Li2SO (P3)

This crystal was derived from Na2SO (P3; itself made from NaS by substitution) by replacing Na by Li.

How was it computed?
The geometry is from PBEsol (VASP, 520 eV cutoff) under symmetry constraints. Single-point runs followed with the hybrid B3LYP (VASP) and r2SCAN+rVV10 (VASP). Values from the machine-learned potential MACE-MPA-0 follow a separate relaxation.

Computing times, on virtual CPUs of a shared server
Method | k-points | One run
PBEsol (VASP) | 4×4×5 | 69 s on 1 CPU
r2SCAN+rVV10 (VASP) | 4×4×5 | 5.3 min on 1 CPU
B3LYP (VASP) | 2×2×3 | 3.1 min on 1 CPU
MACE-MPA-0 | n/a | under 1 s on 1 CPU
One run is the wall time to compute the 12-atom cell from scratch, at fixed geometry with those k-points, plus any analysis of its bands, orbitals and charges, which differs between methods.

The B3LYP k-mesh misses a band edge, which was reached by a step of 0.79 eV along the PBEsol bands. The formation energy's elemental references include the S8 molecule.

Where are the atoms?
Trigonal, P3 (No. 143), with a = 6.175 Å, c = 4.405 Å
O 1a (0, 0, 0.148), 1b (1/3, 2/3, 0.814), 1c (2/3, 1/3, 0.361)
Li 3d (0.0434, 0.2959, 0.958), 3d (0.6038, 0.0213, 0.530)
S 1a (0, 0, 0.530), 1b (1/3, 2/3, 0.206), 1c (2/3, 1/3, 0.977)

What is known of its stability?
At 0 K, MACE-MPA-0 finds no imaginary vibration in a supercell of 24 atoms.

What does the calculation predict?
Property | Method and value
Band gap (eV) | PBEsol gives 1.68, B3LYP gives 3.71, r2SCAN+rVV10 gives 2.18
Formation energy (eV/atom) | PBEsol gives −1.286, MACE-MPA-0 gives −1.311
Volume per atom (Å³) | PBEsol gives 12.12, MACE-MPA-0 gives 13.31
Bulk modulus (GPa) | MACE-MPA-0 gives 51
Harmonic-mean electron mass (m_e) | PBEsol gives 0.592

In PBEsol the gap is indirect; the valence edge is mainly O p and S p.